Relaxed structures: W2Mo7Pt3

In W2Mo7Pt3, one W atom in 4 (site 2 of 2) was replaced by Zr, Hf or Ta. All runs used one cell of 24 atoms, in which the atoms and the lattice relaxed.

W2Mo7Pt3 (Pm), relaxed in r2SCAN:
{"group": "Pm", "cell": {"a": 5.598, "b": 3.939, "c": 8.844, "beta": 108.38}, "sites": [["Mo", "1a", 0.1745, 0, 0.0001], ["Mo", "1a", 0.4956, 0, 0.6658], ["Mo", "1a", 0.83, 0, 0.3341], ["Mo", "1b", 0.1619, 0.5, 0.4991], ["Mo", "1b", 0.3354, 0.5, 0.8323], ["Mo", "1b", 0.503, 0.5, 0.1677], ["Mo", "1b", 0.6627, 0.5, 0.501], ["Pt", "1a", 0.3302, 0, 0.3327], ["Pt", "1a", 0.6722, 0, 0], ["Pt", "1a", 0.9973, 0, 0.6673], ["W", "1b", 0.0021, 0.5, 0.1667], ["W", "1b", 0.8352, 0.5, 0.8332]]}

W2Mo7Pt3 (Pm), relaxed in HSE06:
{"group": "Pm", "cell": {"a": 5.576, "b": 3.921, "c": 8.806, "beta": 108.43}, "sites": [["Mo", "1a", 0.1776, 0, 0.0001], ["Mo", "1a", 0.4937, 0, 0.6654], ["Mo", "1a", 0.8288, 0, 0.3345], ["Mo", "1b", 0.1615, 0.5, 0.4996], ["Mo", "1b", 0.3358, 0.5, 0.8323], ["Mo", "1b", 0.5038, 0.5, 0.1678], ["Mo", "1b", 0.6617, 0.5, 0.5005], ["Pt", "1a", 0.3292, 0, 0.3327], ["Pt", "1a", 0.6742, 0, 0.9999], ["Pt", "1a", 0.9962, 0, 0.6674], ["W", "1b", 0.0027, 0.5, 0.1672], ["W", "1b", 0.8349, 0.5, 0.8326]]}

Zr substituting for W (site 2 of 2) in W2Mo7Pt3 (Pm), 1 in 4, relaxed in r2SCAN:
24
Lattice="3.9343 -0.0302 -5.6368 -3.9343 -0.0302 -5.6368 0 8.498 2.8636" pbc="T T T"
Mo -0.118 2.827 -9.315
Mo 1.967 1.413 -7.93
Pt -0.005 8.425 -6.581
Pt 0.008 2.808 -6.531
Mo -0.007 5.611 -6.521
Zr -1.967 1.386 -5.18
W 1.967 1.391 -5.168
Mo 1.967 4.255 -5.181
Mo 1.967 7.066 -5.164
Mo -1.967 4.337 -5.109
Mo -1.967 7.046 -5.075
Mo 0.123 8.422 -3.803
Mo 0.118 2.857 -3.678
Pt 0.046 5.642 -3.706
Pt 3.888 5.642 -3.706
Mo 1.967 1.378 -2.425
Mo -1.967 4.226 -2.359
Mo 1.967 4.194 -2.28
W -1.967 6.918 -2.327
W 1.967 7.015 -2.264
Pt -0.008 2.839 -0.894
Mo 0.007 5.641 -0.884
Pt 0.005 8.456 -0.945
Mo -0.123 8.453 1.833

Zr substituting for W (site 2 of 2) in W2Mo7Pt3 (Pm), 1 in 4, relaxed in PBEsol:
24
Lattice="3.9189 -0.0244 -5.5975 -3.9189 -0.0244 -5.5975 0 8.4337 2.8353" pbc="T T T"
Mo -0.114 2.812 -9.265
Mo 1.959 1.396 -7.874
Pt 0.013 2.797 -6.501
Mo 0.001 5.578 -6.488
Pt -0.011 8.372 -6.525
Mo 1.959 4.232 -5.152
Zr -1.959 1.394 -5.128
W 1.959 1.379 -5.137
Mo -1.959 4.306 -5.098
Mo -1.959 6.998 -5.051
Mo 1.959 7.031 -5.119
Mo 0.09 8.368 -3.764
Mo 0.114 2.836 -3.668
Pt 0.038 5.601 -3.693
Pt 3.881 5.601 -3.693
Mo 1.959 1.373 -2.392
Mo -1.959 4.181 -2.365
Mo 1.959 4.166 -2.279
W -1.959 6.883 -2.303
W 1.959 6.968 -2.264
Pt -0.013 2.822 -0.904
Mo -0.001 5.602 -0.891
Pt 0.011 8.396 -0.927
Mo -0.09 8.393 1.833

Zr substituting for W (site 2 of 2) in W2Mo7Pt3 (Pm), 1 in 4, relaxed in HSE06:
24
Lattice="3.8906 -0.035 -5.644 -3.8906 -0.035 -5.644 0 8.4936 2.8745" pbc="T T T"
Mo -0.016 2.82 -9.32
Pt 0.03 8.41 -6.62
Pt 0.026 2.801 -6.535
Mo 0.05 5.597 -6.486
Zr -1.945 1.35 -5.323
Mo -1.945 4.371 -5.159
W 1.945 1.419 -5.104
Mo 1.945 4.178 -5.094
Mo 1.945 7.019 -5.145
Mo -1.945 7.082 -5.054
Mo 0.244 8.411 -3.835
Mo 0.016 2.855 -3.677
Pt 0.052 5.633 -3.672
Pt 3.839 5.633 -3.672
Mo 1.945 1.405 -2.489
W -1.945 6.905 -2.39
Mo -1.945 1.462 -2.336
Mo 1.945 4.173 -2.258
Mo -1.945 4.262 -2.33
W 1.945 6.958 -2.17
Pt -0.03 8.445 -0.976
Pt -0.026 2.836 -0.891
Mo -0.05 5.632 -0.842
Mo -0.244 8.446 1.809

Hf substituting for W (site 2 of 2) in W2Mo7Pt3 (Pm), 1 in 4, relaxed in r2SCAN:
24
Lattice="3.9282 -0.0454 -5.6377 -3.9282 -0.0454 -5.6377 0 8.5004 2.8869" pbc="T T T"
Mo -0.103 2.798 -9.301
Mo 1.964 1.397 -7.934
Pt 0.002 8.407 -6.572
Pt 0.001 2.783 -6.513
Mo -0.007 5.589 -6.506
Hf -1.964 1.37 -5.18
W 1.964 1.376 -5.165
Mo 1.964 4.23 -5.154
Mo -1.964 4.305 -5.086
Mo -1.964 7.016 -5.082
Mo 1.964 7.045 -5.15
Mo 0.114 8.409 -3.79
Mo 0.103 2.843 -3.663
Pt 0.043 5.628 -3.691
Pt 3.886 5.628 -3.691
Mo 1.964 1.367 -2.419
Mo -1.964 4.233 -2.318
Mo 1.964 4.186 -2.267
W -1.964 6.924 -2.321
W 1.964 7.009 -2.258
Pt -0.001 2.829 -0.875
Mo 0.007 5.635 -0.869
Pt -0.002 8.452 -0.934
Mo -0.114 8.454 1.848

Hf substituting for W (site 2 of 2) in W2Mo7Pt3 (Pm), 1 in 4, relaxed in PBEsol:
24
Lattice="3.9116 -0.037 -5.6004 -3.9116 -0.037 -5.6004 0 8.4393 2.8556" pbc="T T T"
Mo -0.104 2.79 -9.253
Mo 1.956 1.384 -7.876
Pt 0.006 2.777 -6.485
Mo -0.002 5.561 -6.481
Pt -0.005 8.359 -6.52
Hf -1.956 1.381 -5.126
W 1.956 1.371 -5.134
Mo 1.956 4.213 -5.132
Mo -1.956 4.28 -5.075
Mo -1.956 6.973 -5.062
Mo 1.956 7.012 -5.115
Mo 0.085 8.361 -3.757
Mo 0.104 2.827 -3.652
Pt 0.037 5.593 -3.684
Pt 3.875 5.593 -3.684
Mo 1.956 1.362 -2.387
Mo -1.956 4.191 -2.33
Mo 1.956 4.163 -2.267
W -1.956 6.892 -2.304
W 1.956 6.97 -2.263
Pt -0.006 2.814 -0.885
Mo 0.002 5.598 -0.88
Pt 0.005 8.396 -0.92
Mo -0.085 8.398 1.843

Hf substituting for W (site 2 of 2) in W2Mo7Pt3 (Pm), 1 in 4, relaxed in HSE06:
24
Lattice="3.8915 -0.0415 -5.6413 -3.8915 -0.0415 -5.6413 0 8.4887 2.8829" pbc="T T T"
Mo -0.005 2.808 -9.308
Pt 0.034 8.398 -6.615
Pt 0.019 2.785 -6.521
Mo 0.035 5.584 -6.476
Hf -1.946 1.341 -5.313
W 1.946 1.41 -5.103
Mo 1.946 4.162 -5.08
Mo -1.946 4.346 -5.137
Mo 1.946 6.997 -5.14
Mo -1.946 7.066 -5.057
Mo 0.236 8.399 -3.832
Mo 0.005 2.849 -3.667
Pt 0.049 5.624 -3.664
Pt 3.843 5.624 -3.664
Mo 1.946 1.404 -2.492
W -1.946 6.902 -2.381
Mo -1.946 1.461 -2.335
Mo 1.946 4.171 -2.252
Mo -1.946 4.265 -2.298
W 1.946 6.959 -2.176
Pt -0.034 8.44 -0.974
Pt -0.019 2.826 -0.88
Mo -0.035 5.626 -0.835
Mo -0.236 8.441 1.81

Ta substituting for W (site 2 of 2) in W2Mo7Pt3 (Pm), 1 in 4, relaxed in r2SCAN:
24
Lattice="3.9335 -0.0262 -5.6181 -3.9335 -0.0262 -5.6181 0 8.4378 2.8483" pbc="T T T"
Mo -0.055 2.793 -9.29
Pt 0.005 8.389 -6.571
Pt -0.005 2.776 -6.503
Mo -0.008 5.577 -6.504
Ta -1.967 1.378 -5.161
W 1.967 1.382 -5.156
Mo 1.967 7.003 -5.158
Mo -1.967 4.225 -5.075
Mo 1.967 4.194 -5.127
Mo -1.967 6.981 -5.117
Mo 0.056 8.388 -3.791
Mo 0.055 2.819 -3.672
Pt 0.027 5.605 -3.7
Pt 3.907 5.605 -3.7
Mo 1.967 1.375 -2.374
Mo -1.967 1.433 -2.334
Mo -1.967 4.223 -2.299
Mo 1.967 4.189 -2.271
W -1.967 6.955 -2.34
W 1.967 7 -2.301
Pt -0.005 8.415 -0.952
Pt 0.005 2.802 -0.885
Mo 0.008 5.603 -0.886
Mo -0.056 8.414 1.827

Ta substituting for W (site 2 of 2) in W2Mo7Pt3 (Pm), 1 in 4, relaxed in PBEsol:
24
Lattice="3.9151 -0.0185 -5.5829 -3.9151 -0.0185 -5.5829 0 8.3837 2.8192" pbc="T T T"
Mo -0.048 2.786 -9.248
Pt -0.001 2.772 -6.478
Mo -0.003 5.553 -6.475
Pt 0.002 8.347 -6.524
Ta -1.958 1.383 -5.123
W 1.958 1.38 -5.124
Mo -1.958 4.209 -5.068
Mo 1.958 4.178 -5.103
Mo -1.958 6.947 -5.093
Mo 1.958 6.973 -5.122
Mo 0.041 8.345 -3.761
Mo 0.048 2.805 -3.665
Pt 0.021 5.574 -3.69
Pt 3.894 5.574 -3.69
Mo 1.958 1.376 -2.357
Mo -1.958 1.415 -2.312
Mo -1.958 4.19 -2.304
Mo 1.958 4.167 -2.274
W -1.958 6.92 -2.322
W 1.958 6.961 -2.298
Pt 0.001 2.79 -0.895
Mo 0.003 5.572 -0.893
Pt -0.002 8.365 -0.941
Mo -0.041 8.364 1.822

Ta substituting for W (site 2 of 2) in W2Mo7Pt3 (Pm), 1 in 4, relaxed in HSE06:
24
Lattice="3.9086 -0.0294 -5.6011 -3.9086 -0.0294 -5.6011 0 8.4143 2.8447" pbc="T T T"
Mo -0.068 2.785 -9.24
Pt 0.009 8.36 -6.566
Pt -0.006 2.764 -6.467
Mo -0.005 5.553 -6.472
Ta -1.954 1.379 -5.146
W 1.954 1.381 -5.138
Mo 1.954 4.187 -5.11
Mo -1.954 6.948 -5.106
Mo 1.954 6.974 -5.148
Mo -1.954 4.222 -5.044
Mo 0.07 8.358 -3.804
Pt 0.032 5.587 -3.679
Pt 3.877 5.587 -3.679
Mo 0.068 2.814 -3.639
Mo 1.954 1.365 -2.368
Mo -1.954 1.434 -2.328
Mo -1.954 4.213 -2.283
Mo 1.954 4.171 -2.252
W -1.954 6.921 -2.344
W 1.954 6.967 -2.283
Pt -0.009 8.389 -0.965
Pt 0.006 2.794 -0.866
Mo 0.005 5.582 -0.871
Mo -0.07 8.388 1.797
